Relaxed structures: Ca2In

Hydrostatic pressure was applied to Ca2In. The atoms and the lattice relaxed at each pressure.

Ca2In (Cmcm), relaxed in r2SCAN+D3(BJ) (our DFT code) (doubtful: the cell's symmetry or starting geometry may have kept it from a lower structure):
{"group": "Cmcm", "cell": {"a": 3.82, "b": 18.349, "c": 5.506}, "sites": [["Ca", "4c", 0, 0.0809, 0.75], ["Ca", "4c", 0, 0.21, 0.25], ["In", "4c", 0, 0.4354, 0.75]]}

Ca2In (Cmcm), relaxed in HSE06 (our DFT code) (doubtful: the cell's symmetry or starting geometry may have kept it from a lower structure):
{"group": "Cmcm", "cell": {"a": 3.885, "b": 18.666, "c": 5.571}, "sites": [["Ca", "4c", 0, 0.0794, 0.75], ["Ca", "4c", 0, 0.2089, 0.25], ["In", "4c", 0, 0.4351, 0.75]]}

Ca2In (Cmcm), relaxed in LDA (CP2K) (doubtful: the cell's symmetry or starting geometry may have kept it from a lower structure):
{"group": "Cmcm", "cell": {"a": 3.766, "b": 17.71, "c": 5.438}, "sites": [["Ca", "4c", 0, 0.0795, 0.75], ["Ca", "4c", 0, 0.2129, 0.25], ["In", "4c", 0, 0.4318, 0.75]]}

Ca2In (Cmcm), at 1.5 GPa, relaxed in r2SCAN (our DFT code) (doubtful: the cells may differ in a second way, such as a distortion that only some of them made, so their differences needn't come from the stated change):
{"group": "Cmcm", "cell": {"a": 3.977, "b": 16.759, "c": 5.506}, "sites": [["Ca", "4c", 0, 0.0646, 0.75], ["Ca", "4c", 0, 0.249, 0.25], ["In", "4c", 0, 0.3968, 0.75]]}

Ca2In (Cmcm), at 1.5 GPa, relaxed in PBEsol (our DFT code) (doubtful: the cells may differ in a second way, such as a distortion that only some of them made, so their differences needn't come from the stated change):
{"group": "Cmcm", "cell": {"a": 3.92, "b": 16.544, "c": 5.45}, "sites": [["Ca", "4c", 0, 0.067, 0.75], ["Ca", "4c", 0, 0.2456, 0.25], ["In", "4c", 0, 0.4011, 0.75]]}

Ca2In (Cmcm), at 1.5 GPa, relaxed in r2SCAN+D3(BJ) (our DFT code) (doubtful: the cells may differ in a second way, such as a distortion that only some of them made, so their differences needn't come from the stated change):
{"group": "Cmcm", "cell": {"a": 3.921, "b": 16.707, "c": 5.466}, "sites": [["Ca", "4c", 0, 0.0638, 0.75], ["Ca", "4c", 0, 0.2511, 0.25], ["In", "4c", 0, 0.3958, 0.75]]}

Ca2In (Cmcm), at 1.5 GPa, relaxed in HSE06 (our DFT code) (doubtful: the cells may differ in a second way, such as a distortion that only some of them made, so their differences needn't come from the stated change):
{"group": "Cmcm", "cell": {"a": 3.978, "b": 16.881, "c": 5.565}, "sites": [["Ca", "4c", 0, 0.0632, 0.75], ["Ca", "4c", 0, 0.2512, 0.25], ["In", "4c", 0, 0.3954, 0.75]]}

Ca2In (Cmcm), at 1.5 GPa, relaxed in LDA (CP2K) (doubtful: the cells may differ in a second way, such as a distortion that only some of them made, so their differences needn't come from the stated change):
{"group": "Cmcm", "cell": {"a": 3.858, "b": 16.345, "c": 5.378}, "sites": [["Ca", "4c", 0, 0.0678, 0.75], ["Ca", "4c", 0, 0.2415, 0.25], ["In", "4c", 0, 0.4034, 0.75]]}

Ca2In (Cmcm), at 3 GPa, relaxed in r2SCAN (our DFT code) (doubtful: the cells may differ in a second way, such as a distortion that only some of them made, so their differences needn't come from the stated change):
{"group": "Cmcm", "cell": {"a": 3.867, "b": 16.695, "c": 5.439}, "sites": [["Ca", "4c", 0, 0.0628, 0.75], ["Ca", "4c", 0, 0.2533, 0.25], ["In", "4c", 0, 0.3946, 0.75]]}

Ca2In (Cmcm), at 3 GPa, relaxed in PBEsol (our DFT code) (doubtful: the cells may differ in a second way, such as a distortion that only some of them made, so their differences needn't come from the stated change):
{"group": "Cmcm", "cell": {"a": 3.835, "b": 16.42, "c": 5.38}, "sites": [["Ca", "4c", 0, 0.0657, 0.75], ["Ca", "4c", 0, 0.2492, 0.25], ["In", "4c", 0, 0.3991, 0.75]]}

Ca2In (Cmcm), at 3 GPa, relaxed in r2SCAN+D3(BJ) (our DFT code) (doubtful: the cells may differ in a second way, such as a distortion that only some of them made, so their differences needn't come from the stated change):
{"group": "Cmcm", "cell": {"a": 3.665, "b": 17.084, "c": 5.422}, "sites": [["Ca", "4c", 0, 0.056, 0.75], ["Ca", "4c", 0, 0.2651, 0.25], ["In", "4c", 0, 0.388, 0.75]]}

Ca2In (Cmcm), at 3 GPa, relaxed in HSE06 (our DFT code) (doubtful: the cells may differ in a second way, such as a distortion that only some of them made, so their differences needn't come from the stated change):
{"group": "Cmcm", "cell": {"a": 3.909, "b": 16.712, "c": 5.481}, "sites": [["Ca", "4c", 0, 0.0621, 0.75], ["Ca", "4c", 0, 0.2535, 0.25], ["In", "4c", 0, 0.3943, 0.75]]}

Ca2In (Cmcm), at 3 GPa, relaxed in LDA (CP2K) (doubtful: the cells may differ in a second way, such as a distortion that only some of them made, so their differences needn't come from the stated change):
{"group": "Cmcm", "cell": {"a": 3.793, "b": 16.179, "c": 5.305}, "sites": [["Ca", "4c", 0, 0.0663, 0.75], ["Ca", "4c", 0, 0.2458, 0.25], ["In", "4c", 0, 0.4007, 0.75]]}

Ca2In (Cmcm), at 4.5 GPa, relaxed in r2SCAN (our DFT code) (doubtful: the cell's symmetry or starting geometry may have kept it from a lower structure):
{"group": "Cmcm", "cell": {"a": 3.624, "b": 17.948, "c": 5.304}, "sites": [["Ca", "4c", 0, 0.0873, 0.75], ["Ca", "4c", 0, 0.2092, 0.25], ["In", "4c", 0, 0.4401, 0.75]]}

Ca2In (Cmcm), at 4.5 GPa, relaxed in PBEsol (our DFT code) (doubtful: the cell's symmetry or starting geometry may have kept it from a lower structure):
{"group": "Cmcm", "cell": {"a": 3.643, "b": 17.202, "c": 5.3}, "sites": [["Ca", "4c", 0, 0.085, 0.75], ["Ca", "4c", 0, 0.2163, 0.25], ["In", "4c", 0, 0.4339, 0.75]]}

Ca2In (Cmcm), at 4.5 GPa, relaxed in r2SCAN+D3(BJ) (our DFT code) (doubtful: the cell's symmetry or starting geometry may have kept it from a lower structure):
{"group": "Cmcm", "cell": {"a": 3.576, "b": 17.905, "c": 5.269}, "sites": [["Ca", "4c", 0, 0.0888, 0.75], ["Ca", "4c", 0, 0.2088, 0.25], ["In", "4c", 0, 0.4411, 0.75]]}

Ca2In (Cmcm), at 4.5 GPa, relaxed in HSE06 (our DFT code) (doubtful: the cell's symmetry or starting geometry may have kept it from a lower structure):
{"group": "Cmcm", "cell": {"a": 3.636, "b": 18.065, "c": 5.302}, "sites": [["Ca", "4c", 0, 0.0881, 0.75], ["Ca", "4c", 0, 0.2087, 0.25], ["In", "4c", 0, 0.4419, 0.75]]}
